Relaxed structures: Hf2TiO6

In Hf2TiO6 at 8 GPa, every Ti atom was replaced by Ge or Zr. Each began in the structure of Hf2TiO6, and the atoms and the lattice relaxed at 8 GPa within its symmetry.

Hf2TiO6 (I4/mmm), at 8 GPa, relaxed in PBEsol (GPAW):
{"group": "I4/mmm", "cell": {"a": 3.48, "c": 14.771}, "sites": [["Hf", "4e", 0, 0, 0.3354], ["O", "4d", 0, 0.5, 0.25], ["O", "8g", 0, 0.5, 0.0796], ["Ti", "2a", 0, 0, 0]]}

Hf2GeO6 (I4/mmm), at 8 GPa, relaxed in PBEsol (GPAW):
{"group": "I4/mmm", "cell": {"a": 3.48, "c": 14.792}, "sites": [["Ge", "2a", 0, 0, 0], ["Hf", "4e", 0, 0, 0.335], ["O", "4d", 0, 0.5, 0.25], ["O", "8g", 0, 0.5, 0.0792]]}

Hf2ZrO6 (I4/mmm), at 8 GPa, relaxed in PBEsol (GPAW):
{"group": "I4/mmm", "cell": {"a": 3.537, "c": 15.004}, "sites": [["Hf", "4e", 0, 0, 0.3333], ["O", "4d", 0, 0.5, 0.25], ["O", "8g", 0, 0.5, 0.0835], ["Zr", "2a", 0, 0, 0]]}
